Relaxed structures: TaNbVN3

A uniaxial stress strained TaNbVN3 along [0001]. Positive strain is tensile. The atoms and the rest of the lattice relaxed, so that the only stress is the imposed one.

TaNbVN3 (P3m1), relaxed in LDA (GPAW):
{"group": "P3m1", "cell": {"a": 2.851, "c": 8.281}, "sites": [["N", "1c", "2/3", "1/3", 0.3329], ["N", "1c", "2/3", "1/3", 0.6787], ["N", "1c", "2/3", "1/3", 0.9886], ["Nb", "1a", 0, 0, 0.5065], ["Ta", "1a", 0, 0, 0.1604], ["V", "1a", 0, 0, 0.833]]}

TaNbVN3 (P3m1), -1.5% uniaxial strain along [0001], relaxed in LDA (GPAW):
{"group": "P3m1", "cell": {"a": 2.859, "c": 8.157}, "sites": [["N", "1c", "2/3", "1/3", 0.333], ["N", "1c", "2/3", "1/3", 0.6784], ["N", "1c", "2/3", "1/3", 0.9887], ["Nb", "1a", 0, 0, 0.5065], ["Ta", "1a", 0, 0, 0.1604], ["V", "1a", 0, 0, 0.8329]]}

TaNbVN3 (P3m1), +1.5% uniaxial strain along [0001], relaxed in LDA (GPAW):
{"group": "P3m1", "cell": {"a": 2.843, "c": 8.405}, "sites": [["N", "1c", "2/3", "1/3", 0.3328], ["N", "1c", "2/3", "1/3", 0.679], ["N", "1c", "2/3", "1/3", 0.9884], ["Nb", "1a", 0, 0, 0.5064], ["Ta", "1a", 0, 0, 0.1605], ["V", "1a", 0, 0, 0.833]]}

TaNbVN3 (P3m1), +3% uniaxial strain along [0001], relaxed in LDA (GPAW):
{"group": "P3m1", "cell": {"a": 2.836, "c": 8.529}, "sites": [["N", "1c", "2/3", "1/3", 0.3327], ["N", "1c", "2/3", "1/3", 0.6793], ["N", "1c", "2/3", "1/3", 0.9882], ["Nb", "1a", 0, 0, 0.5063], ["Ta", "1a", 0, 0, 0.1605], ["V", "1a", 0, 0, 0.833]]}

TaNbVN3 (P3m1), +3% uniaxial strain along [0001], other dimensions held, relaxed in LDA (GPAW):
{"group": "P3m1", "cell": {"a": 2.85, "c": 8.529}, "sites": [["N", "1c", "2/3", "1/3", 0.3326], ["N", "1c", "2/3", "1/3", 0.679], ["N", "1c", "2/3", "1/3", 0.9886], ["Nb", "1a", 0, 0, 0.5062], ["Ta", "1a", 0, 0, 0.1605], ["V", "1a", 0, 0, 0.833]]}
